Relaxed structures: W2S3Se

One point defect at a time was put into W2S3Se: Se-on-S antisite (site 2 of 3); Se vacancy; W vacancy (next to 6 S). The perfect cell has 24 atoms. Its lattice was held, and the atoms relaxed.

W2S3Se (P3m1), relaxed in PBE+D3(BJ) (GPAW):
{"group": "P3m1", "cell": {"a": 3.182, "c": 12.281}, "sites": [["S", "1b", "1/3", "2/3", 0.6162], ["S", "1c", "2/3", "1/3", 0.125], ["S", "1c", "2/3", "1/3", 0.38], ["Se", "1b", "1/3", "2/3", 0.8837], ["W", "1b", "1/3", "2/3", 0.2524], ["W", "1c", "2/3", "1/3", 0.7427]]}

A neutral Se-on-S antisite (site 2 of 3) in W2S3Se (P3m1), 24-atom cell, relaxed in PBE+D3(BJ) (GPAW):
{"group": "P3m1", "cell": {"a": 6.365, "c": 12.281}, "sites": [["S", "1c", "2/3", "1/3", 0.1241], ["S", "1c", "2/3", "1/3", 0.3792], ["S", "3d", 0.1666, 0.3331, 0.1241], ["S", "3d", 0.1671, 0.3341, 0.3788], ["S", "3d", 0.5, 0.0001, 0.6183], ["Se", "1a", 0, 0, 0.6052], ["Se", "1a", 0, 0, 0.884], ["Se", "3d", 0.5002, 0.0005, 0.8861], ["W", "1a", 0, 0, 0.2517], ["W", "1c", "2/3", "1/3", 0.7448], ["W", "3d", 0.168, 0.3359, 0.7449], ["W", "3d", 0.5001, 0.0002, 0.2514]]}
